Computed properties of Ca4Co4BC3 (I4mm)

This crystal was derived from CaFeC (P4/nmm) by replacing Fe by Co, then replacing 25% of the C by B in an ordered pattern.

VASP relaxed the cell in r2SCAN, with PBE PAW potentials (B, C, Ca_sv, Co), a 520 eV cutoff, Gaussian smearing of 0.1 eV. A copy was also relaxed with PBEsol (VASP) and the machine-learned potential SevenNet-0.

Computing times, on virtual CPUs of a shared Intel Xeon server
Method | k-points | One run
r2SCAN (VASP) | 7×7×7 | not given
r2SCAN (GPAW) | 7×7×7 | 23 min on 8 CPUs
PBEsol (VASP) | 7×7×7 | not given
OFR2 (VASP) | 7×7×7 | not given
SevenNet-0 | n/a | under 1 s on 1 CPU
One run is the wall time to compute the 12-atom cell from scratch, at fixed geometry with those k-points, plus any analysis of its bands, orbitals and charges, which differs between methods.

The properties listed below are for a state with no moment on Co. The formation energy's elemental references include diamond-cubic C. The density of states is a broadened average over interpolated bands, and can be 20% or more from the value at the Fermi level itself.

{"space_group": "I4mm (No. 107)", "abc_angstrom": [4.794, 4.794, 16.515], "angles": [90, 90, 90], "sites": [["B", "2a", 0, 0, 0.1896], ["C", "2a", 0, 0, 0.6931], ["C", "4b", 0, 0.5, 0.3084], ["Ca", "2a", 0, 0, 0.8972], ["Ca", "2a", 0, 0, 0.3942], ["Ca", "4b", 0, 0.5, 0.1022], ["Co", "8c", 0.2524, 0.2524, 0.2512]]}

Property | r2SCAN | PBEsol | SevenNet-0
Formation energy (eV/atom) | −0.169 | −0.221 | −0.174
Volume per atom (Å³) | 15.82 | 15.39 | 16.89
Bulk modulus (GPa) | n/a | n/a | 41
Density of states within 0.4 eV of E_F (states/eV per atom) | 0.47 | 0.49 | n/a

It has no band gap in r2SCAN.

At 0 K, SevenNet-0 finds it unstable, with imaginary vibration in a supercell of 48 atoms (down to 120i cm⁻¹). Its r2SCAN energy of mixing from CaCoC and CaCoB in the P4/nmm structure is +7 meV/atom.